Computed properties of YLuSb2O8 (C2)

YLuSb2O8 was built from LuBiO4 (C2/c) by making a 1 + 1 superlattice of Lu and Y (001) planes (on the ordered crystal's own axes), then replacing Bi by Sb.

How was it computed?
We optimised the atoms and lattice with plane-wave HSE06 in our DFT code, keeping the symmetry. For comparison we relaxed it with r2SCAN (our DFT code) and the machine-learned potential SevenNet-0.

Computing times, on virtual CPUs of a shared AMD EPYC server
Method | k-points | One run
HSE06 (our DFT code) | 4×4×4 | 89 s on 2 CPUs
r2SCAN (our DFT code) | 5×5×5 | 1.8 min on 1 CPU
mBJ (VASP) | 5×5×5 | not given
TASK (VASP) | 5×5×5 | not given
SevenNet-0 | n/a | under 1 s on 1 CPU
One run is the wall time to compute the 12-atom cell from scratch, at fixed geometry with those k-points, plus any analysis of its bands, orbitals and charges, which differs between methods. Semilocal runs correct the energies, forces and stresses of HSE06 (our DFT code) for a coarse k-mesh, and a single run's time leaves them out.

Spin-orbit coupling is left out of the properties listed below, though the crystal holds Sb.

Where are the atoms?
data_YLuSb2O8
_symmetry_space_group_name_H-M 'C2'
_symmetry_Int_Tables_number 5
_cell_length_a 6.904
_cell_length_b 10.881
_cell_length_c 5.009
_cell_angle_alpha 90
_cell_angle_beta 129.1
_cell_angle_gamma 90
loop_
_atom_site_label
_atom_site_fract_x
_atom_site_fract_y
_atom_site_fract_z
O1 0.1624 0.2911 0.4159
O2 0.3422 0.21 0.0905
O3 0.2688 0.0318 0.5203
O4 0.2672 0.9675 0.0172
Y1 0 0.1418 0
Lu1 0 0.8569 0.5
Sb1 0 0.5931 0
Sb2 0 0.4072 0.5

What is known of its stability?
At 0 K, PBEsol in our DFT code finds no imaginary vibration at the zone centre.

What does the calculation predict?
Property | Method and value
Band gap (eV) | HSE06 gives 4.17, r2SCAN gives 2.92
Formation energy (eV/atom) | HSE06 gives −2.409, r2SCAN gives −2.577, SevenNet-0 gives −2.417
Volume per atom (Å³) | HSE06 gives 12.17, r2SCAN gives 12.18, SevenNet-0 gives 12.54
Bulk modulus (GPa) | HSE06 gives 159, r2SCAN gives 162, SevenNet-0 gives 144

In HSE06 the gap is indirect. Local-orbital PBEsol in the program SIESTA disagrees on the band gap, giving 1.63 eV.